Relaxed structures: Cu3NbS3Se

In Cu3NbS3Se, every Cu atom was replaced by Li, Ag or Au. Each began in the structure of Cu3NbS3Se, and the atoms and the lattice relaxed within its symmetry.

Cu3NbS3Se (R3m), relaxed in HSE06 (VASP):
{"group": "R3m", "cell": {"a": 7.992, "c": 9.517}, "sites": [["Cu", "9b", 0.0053, 0.5026, 0.6676], ["Nb", "3a", 0, 0, 0.1706], ["S", "9b", 0.1777, 0.3554, 0.755], ["Se", "3a", 0, 0, 0.4251]]}

Cu3NbS3Se (R3m), relaxed in PBEsol (VASP):
{"group": "R3m", "cell": {"a": 7.805, "c": 9.292}, "sites": [["Cu", "9b", 0.0059, 0.5029, 0.6674], ["Nb", "3a", 0, 0, 0.1712], ["S", "9b", 0.1731, 0.3463, 0.7523], ["Se", "3a", 0, 0, 0.4331]]}

Li3NbS3Se (R3m), relaxed in r2SCAN (VASP):
{"group": "R3m", "cell": {"a": 8.734, "c": 10.265}, "sites": [["Li", "9b", 0.0056, 0.5028, 0.6676], ["Nb", "3a", 0, 0, 0.1707], ["S", "9b", 0.1923, 0.3845, 0.7618], ["Se", "3a", 0, 0, 0.4045]]}

Au3NbS3Se (R3m), relaxed in HSE06 (VASP):
{"group": "R3m", "cell": {"a": 8.529, "c": 10.149}, "sites": [["Au", "9b", 0.0013, 0.5007, 0.6679], ["Nb", "3a", 0, 0, 0.1696], ["S", "9b", 0.1845, 0.3691, 0.7582], ["Se", "3a", 0, 0, 0.4156]]}

Au3NbS3Se (R3m), relaxed in PBEsol (VASP):
{"group": "R3m", "cell": {"a": 8.389, "c": 9.973}, "sites": [["Au", "9b", 0.0022, 0.5011, 0.6678], ["Nb", "3a", 0, 0, 0.1698], ["S", "9b", 0.1809, 0.3619, 0.7561], ["Se", "3a", 0, 0, 0.4218]]}

Au3NbS3Se (R3m), relaxed in r2SCAN (VASP):
{"group": "R3m", "cell": {"a": 8.484, "c": 10.093}, "sites": [["Au", "9b", 0.0016, 0.5008, 0.6675], ["Nb", "3a", 0, 0, 0.17], ["S", "9b", 0.1824, 0.3647, 0.7571], ["Se", "3a", 0, 0, 0.4197]]}
